Relaxed structures: ZrTiSi2

Biaxial strain was applied to ZrTiSi2 in the (001) plane. Positive strain is tensile. Indices refer to the conventional cell of the ordered crystal (Pmn21). The atoms and the rest of the lattice relaxed, so that the only stress is the imposed one.

ZrTiSi2 (Pmn21), -0.8% biaxial strain in the (001) plane, relaxed in PBE (VASP):
{"group": "Pmn2_1", "cell": {"a": 3.698, "b": 6.717, "c": 5.204}, "sites": [["Si", "2a", 0, 0.2218, 0.8593], ["Si", "2a", 0, 0.6904, 0.6407], ["Ti", "2a", 0, 0.5755, 0.1256], ["Zr", "2a", 0, 0.0766, 0.3744]]}

ZrTiSi2 (Pmn21), -1.6% biaxial strain in the (001) plane, relaxed in PBE (VASP):
{"group": "Pmn2_1", "cell": {"a": 3.668, "b": 6.663, "c": 5.227}, "sites": [["Si", "2a", 0, 0.2215, 0.86], ["Si", "2a", 0, 0.6898, 0.64], ["Ti", "2a", 0, 0.5768, 0.1246], ["Zr", "2a", 0, 0.0779, 0.3754]]}

ZrTiSi2 (Pmn21), -2.4% biaxial strain in the (001) plane, relaxed in PBE (VASP):
{"group": "Pmn2_1", "cell": {"a": 3.638, "b": 6.609, "c": 5.25}, "sites": [["Si", "2a", 0, 0.2213, 0.8607], ["Si", "2a", 0, 0.6893, 0.6394], ["Ti", "2a", 0, 0.5782, 0.1236], ["Zr", "2a", 0, 0.0791, 0.3764]]}

ZrTiSi2 (Pmn21), -2.4% biaxial strain in the (001) plane, other dimensions held, relaxed in PBE (VASP):
{"group": "Pmn2_1", "cell": {"a": 3.638, "b": 6.609, "c": 5.183}, "sites": [["Si", "2a", 0, 0.2218, 0.86], ["Si", "2a", 0, 0.6895, 0.6401], ["Ti", "2a", 0, 0.5771, 0.1245], ["Zr", "2a", 0, 0.0779, 0.3754]]}
